Relaxed structures: YFe2Si2

Films of YFe2Si2 with (100) faces were cut to different thicknesses. Each has the bulk's composition, and bare surfaces. Indices refer to the conventional cell of the ordered crystal (I4/mmm). The in-plane lattice was held at the bulk's, and all atoms relaxed.

YFe2Si2 (I4/mmm), relaxed in PBEsol (GPAW):
{"group": "I4/mmm", "cell": {"a": 3.919, "c": 9.485}, "sites": [["Fe", "4d", 0, 0.5, 0.25], ["Si", "4e", 0, 0, 0.3671], ["Y", "2a", 0, 0, 0]]}

The (100) surface of YFe2Si2 (I4/mmm), 3.9 Å film, relaxed in PBEsol (GPAW) (doubtful):
10
Lattice="3.9193 0 0 0 9.4838 0 0 0 14.9584" pbc="T T F"
Si 1.96 1.22 6.148
Si 1.96 8.264 6.148
Y 1.96 4.742 6.815
Fe 0 2.302 6.871
Fe 0 7.182 6.871
Y 0 0 8.143
Fe 1.96 2.44 8.087
Fe 1.96 7.044 8.087
Si 0 3.522 8.81
Si 0 5.962 8.81

The (100) surface of YFe2Si2 (I4/mmm), 5.9 Å film, relaxed in PBEsol (GPAW) (doubtful):
15
Lattice="3.9193 0 0 0 9.4838 0 0 0 16.9168" pbc="T T F"
Si 1.96 1.266 6.465
Y 1.96 4.742 6.534
Si 1.96 8.218 6.465
Fe 0 2.396 6.571
Fe 0 7.088 6.571
Y 0 0 8.458
Fe 1.96 2.374 8.458
Si 0 3.527 8.458
Si 0 5.957 8.458
Fe 1.96 7.11 8.458
Fe 0 2.396 10.346
Fe 0 7.088 10.346
Y 1.96 4.742 10.382
Si 1.96 1.266 10.452
Si 1.96 8.218 10.452

The (100) surface of YFe2Si2 (I4/mmm), 7.8 Å film, relaxed in PBEsol (GPAW) (doubtful):
20
Lattice="3.9193 0 0 0 9.4838 0 0 0 18.8752" pbc="T T F"
Si 1.96 1.301 6.417
Si 1.96 8.182 6.417
Fe 0 2.427 6.632
Y 1.96 4.742 6.566
Fe 0 7.057 6.632
Y 0 0 8.341
Fe 1.96 2.398 8.422
Fe 1.96 7.085 8.422
Si 0 3.527 8.56
Si 0 5.957 8.56
Si 1.96 1.215 10.315
Si 1.96 8.268 10.315
Fe 0 2.343 10.453
Y 1.96 4.742 10.534
Fe 0 7.14 10.453
Fe 1.96 2.315 12.243
Fe 1.96 7.169 12.243
Y 0 0 12.31
Si 0 3.44 12.458
Si 0 6.043 12.458
